Relaxed structures: AmO2

In AmO2, every Am atom was replaced by Zr or Hf. Each began in the structure of AmO2, and the atoms and the lattice relaxed within its symmetry.

AmO2 (Fm-3m), spin-polarized, relaxed in HSE12 (our DFT code):
{"group": "Fm-3m", "cell": {"a": 5.374}, "sites": [["Am", "4a", 0, 0, 0], ["O", "8c", 0.25, 0.25, 0.25]]}

ZrO2 (Fm-3m), relaxed in PBEsol+U (VASP):
{"group": "Fm-3m", "cell": {"a": 5.067}, "sites": [["O", "8c", 0.25, 0.25, 0.25], ["Zr", "4a", 0, 0, 0]]}

ZrO2 (Fm-3m), relaxed in HSE12 (our DFT code):
{"group": "Fm-3m", "cell": {"a": 5.062}, "sites": [["O", "8c", 0.25, 0.25, 0.25], ["Zr", "4a", 0, 0, 0]]}

HfO2 (Fm-3m), relaxed in PBEsol (our DFT code):
{"group": "Fm-3m", "cell": {"a": 5.044}, "sites": [["Hf", "4a", 0, 0, 0], ["O", "8c", 0.25, 0.25, 0.25]]}

HfO2 (Fm-3m), relaxed in PBEsol+U (VASP):
{"group": "Fm-3m", "cell": {"a": 5.02}, "sites": [["Hf", "4a", 0, 0, 0], ["O", "8c", 0.25, 0.25, 0.25]]}

HfO2 (Fm-3m), relaxed in HSE06 (our DFT code):
{"group": "Fm-3m", "cell": {"a": 5.056}, "sites": [["Hf", "4a", 0, 0, 0], ["O", "8c", 0.25, 0.25, 0.25]]}

HfO2 (Fm-3m), relaxed in HSE12 (our DFT code):
{"group": "Fm-3m", "cell": {"a": 5.049}, "sites": [["Hf", "4a", 0, 0, 0], ["O", "8c", 0.25, 0.25, 0.25]]}

HfO2 (Fm-3m), held on the lattice of AmO2, relaxed in PBEsol (our DFT code):
{"group": "Fm-3m", "cell": {"a": 5.328}, "sites": [["Hf", "4a", 0, 0, 0], ["O", "8c", 0.25, 0.25, 0.25]]}

HfO2 (Fm-3m), held on the lattice of AmO2, relaxed in PBEsol+U (VASP):
{"group": "Fm-3m", "cell": {"a": 5.397}, "sites": [["Hf", "4a", 0, 0, 0], ["O", "8c", 0.25, 0.25, 0.25]]}

HfO2 (Fm-3m), held on the lattice of AmO2, relaxed in r2SCAN (VASP):
{"group": "Fm-3m", "cell": {"a": 5.373}, "sites": [["Hf", "4a", 0, 0, 0], ["O", "8c", 0.25, 0.25, 0.25]]}

HfO2 (Fm-3m), held on the lattice of AmO2, relaxed in HSE06 (our DFT code):
{"group": "Fm-3m", "cell": {"a": 5.374}, "sites": [["Hf", "4a", 0, 0, 0], ["O", "8c", 0.25, 0.25, 0.25]]}

HfO2 (Fm-3m), held on the lattice of AmO2, relaxed in HSE12 (our DFT code):
{"group": "Fm-3m", "cell": {"a": 5.374}, "sites": [["Hf", "4a", 0, 0, 0], ["O", "8c", 0.25, 0.25, 0.25]]}
